Crystal record: AlZrIn6 (P4/mmm)

AlZrIn6 was modelled from MgZrIn6 (P4/mmm) by replacing Mg by Al.

Our DFT code relaxed the cell in r2SCAN, with our DFT code's soft PAW datasets, plane waves to 500 eV, Gaussian smearing of 0.1 eV. A copy was also relaxed with PBEsol (our DFT code) and the machine-learned potential PET-MAD-S 1.6.

Computing times, on virtual CPUs of a shared AMD EPYC server
Method | k-points | One run
r2SCAN (our DFT code) | 6×6×8 | 50 s on 1 CPU
PBEsol (our DFT code) | 6×6×8 | 30 s on 1 CPU
MGGAC (VASP) | 6×6×8 | not given
HSE06 (our DFT code) | 5×5×7 | 58 s on 4 CPUs
PET-MAD-S 1.6 | n/a | under 1 s on 1 CPU
One run is the wall time to compute the 8-atom cell from scratch, at fixed geometry with those k-points, plus any analysis of its bands, orbitals and charges, which differs between methods.

The resistivity is only the part that phonons cause in a perfect, ordered crystal, by the Boltzmann equation with harmonic phonons and no thermal expansion. In tests, half of 74 compounds measured 1.1 to 2 times r2SCAN's value, or 1.2 to 2.1 times PBEsol's, in part from their defects. A quarter measured more, carbides often several times as much, and a few about a third less than was computed. The mean over directions is the inverse of the mean conductivity, and is near a polycrystal's value.

Property | Method and value
Formation energy (eV/atom) | r2SCAN gives −0.060, PBEsol gives −0.063, PET-MAD-S 1.6 gives −0.078
Volume per atom (Å³) | r2SCAN gives 22.88, PBEsol gives 22.35, PET-MAD-S 1.6 gives 22.52
Resistivity from phonons at 300 K (mean over directions), in μΩ cm | r2SCAN gives 36.5, PBEsol gives 28.2
Bulk modulus (GPa) | PBEsol gives 67, PET-MAD-S 1.6 gives 62

It has no band gap in r2SCAN, and the states at the Fermi level are mainly In p and Zr d. It has none in HSE06 either.

At 0 K, r2SCAN finds no imaginary vibration in a supercell of 96 atoms.

data_AlZrIn6
_symmetry_space_group_name_H-M 'P4/mmm'
_symmetry_Int_Tables_number 123
_cell_length_a 6.511
_cell_length_b 6.511
_cell_length_c 4.317
_cell_angle_alpha 90
_cell_angle_beta 90
_cell_angle_gamma 90
loop_
_atom_site_label
_atom_site_fract_x
_atom_site_fract_y
_atom_site_fract_z
Al1 0 0 0
Zr1 0.5 0.5 0
In1 0 0.5 0
In2 0.2465 0.2465 0.5